Tetragonal Co2PtPd2Si5 from first principles

The starting structure is that of CoSi (Pm-3m), with 2/5 of the Co replaced by Pd and 1/5 of the Co replaced by Pt in one ordered arrangement.

Method
PBEsol: plane-wave DFT (VASP), gave the structure
PET-OMat-S: machine-learned potential, relaxed for itself

Computing times, on virtual CPUs of a shared server
Method | k-points | One run
PBEsol (VASP) | 11×11×2 | 2.6 min on 1 CPU
TPSS (VASP) | 11×11×2 | 12 min on 1 CPU
PET-OMat-S | n/a | under 1 s on 1 CPU
One run is the wall time to compute the 10-atom cell from scratch, at fixed geometry with those k-points, plus any analysis of its bands, orbitals and charges, which differs between methods.

A machine-learned potential finds that this structure, once disturbed, distorts and gains at least 137 meV per atom. The density of states is a broadened average over interpolated bands, and can be 20% or more from the value at the Fermi level itself. The properties listed below are for a state with no moment on Co.

Structure
The crystal is tetragonal (P4mm). Its primitive cell in extended XYZ format, in Å:
10
Lattice="2.8789 0 0 0 2.8789 0 0 0 15.1095" pbc="T T T"
Si 1.439 1.439 1.508
Si 1.439 1.439 4.835
Si 1.439 1.439 7.411
Si 1.439 1.439 10.72
Si 1.439 1.439 13.301
Co 0 0 6.089
Co 0 0 12.043
Pd 0 0 3.242
Pd 0 0 9.053
Pt 0 0 14.9

Stability
At 0 K, PET-OMat-S finds a vibration that is very soft or unstable.

Properties
Method | Formation energy (eV/atom) | Volume per atom (Å³) | Density of states at E_F (states/eV per atom)
PBEsol | −0.388 | 12.52 | 0.50
PET-OMat-S | −0.276 | 12.91 | n/a

It has no band gap in PBEsol.